Relaxed structures: SnSi4C5

In SnSi4C5, every Sn atom was replaced by Ge or Nb. Each began in the structure of SnSi4C5, and the atoms and the lattice relaxed within its symmetry.

GeSi4C5 (P3m1), relaxed in PBE (GPAW):
{"group": "P3m1", "cell": {"a": 3.134, "c": 12.822}, "sites": [["C", "1a", 0, 0, 0.543], ["C", "1a", 0, 0, 0.9531], ["C", "1b", "1/3", "2/3", 0.1502], ["C", "1b", "1/3", "2/3", 0.7561], ["C", "1c", "2/3", "1/3", 0.3475], ["Ge", "1b", "1/3", "2/3", 0.5991], ["Si", "1a", 0, 0, 0.396], ["Si", "1a", 0, 0, 0.8042], ["Si", "1b", "1/3", "2/3", 0.0018], ["Si", "1c", "2/3", "1/3", 0.199]]}

NbSi4C5 (P3m1), relaxed in PBE (GPAW):
{"group": "P3m1", "cell": {"a": 3.14, "c": 13.216}, "sites": [["C", "1a", 0, 0, 0.5309], ["C", "1a", 0, 0, 0.9585], ["C", "1b", "1/3", "2/3", 0.1493], ["C", "1b", "1/3", "2/3", 0.7671], ["C", "1c", "2/3", "1/3", 0.3407], ["Nb", "1b", "1/3", "2/3", 0.6035], ["Si", "1a", 0, 0, 0.3872], ["Si", "1a", 0, 0, 0.8125], ["Si", "1b", "1/3", "2/3", 0.0044], ["Si", "1c", "2/3", "1/3", 0.1958]]}

GeSi4C5 (P3m1), held on the lattice of SnSi4C5, relaxed in PBE (GPAW):
{"group": "P3m1", "cell": {"a": 3.199, "c": 13.153}, "sites": [["C", "1a", 0, 0, 0.5429], ["C", "1a", 0, 0, 0.9531], ["C", "1b", "1/3", "2/3", 0.1502], ["C", "1b", "1/3", "2/3", 0.7562], ["C", "1c", "2/3", "1/3", 0.3474], ["Ge", "1b", "1/3", "2/3", 0.5987], ["Si", "1a", 0, 0, 0.3962], ["Si", "1a", 0, 0, 0.8043], ["Si", "1b", "1/3", "2/3", 0.0019], ["Si", "1c", "2/3", "1/3", 0.1991]]}
